Relaxed structures: TiRuCo2Si8

In TiRuCo2Si8 at 4 GPa, every Co atom was replaced by Pd, Ir or Pt. Each began in the structure of TiRuCo2Si8, and the atoms and the lattice relaxed at 4 GPa within its symmetry.

TiRuIr2Si8 (P2/m), at 4 GPa, relaxed in r2SCAN (VASP):
{"group": "P2/m", "cell": {"a": 6.311, "b": 3.815, "c": 7.762, "beta": 104.8}, "sites": [["Ir", "1f", 0, 0.5, 0.5], ["Ir", "1g", 0.5, 0, 0.5], ["Ru", "1a", 0, 0, 0], ["Si", "2m", 0.11, 0, 0.347], ["Si", "2m", 0.3918, 0, 0.1791], ["Si", "2n", 0.0953, 0.5, 0.8282], ["Si", "2n", 0.3899, 0.5, 0.6585], ["Ti", "1e", 0.5, 0.5, 0]]}

TiRuIr2Si8 (P2/m), at 4 GPa, relaxed in PBEsol (VASP):
{"group": "P2/m", "cell": {"a": 6.268, "b": 3.822, "c": 7.721, "beta": 104.62}, "sites": [["Ir", "1f", 0, 0.5, 0.5], ["Ir", "1g", 0.5, 0, 0.5], ["Ru", "1a", 0, 0, 0], ["Si", "2m", 0.1094, 0, 0.3486], ["Si", "2m", 0.3919, 0, 0.1765], ["Si", "2n", 0.0954, 0.5, 0.831], ["Si", "2n", 0.3908, 0.5, 0.658], ["Ti", "1e", 0.5, 0.5, 0]]}
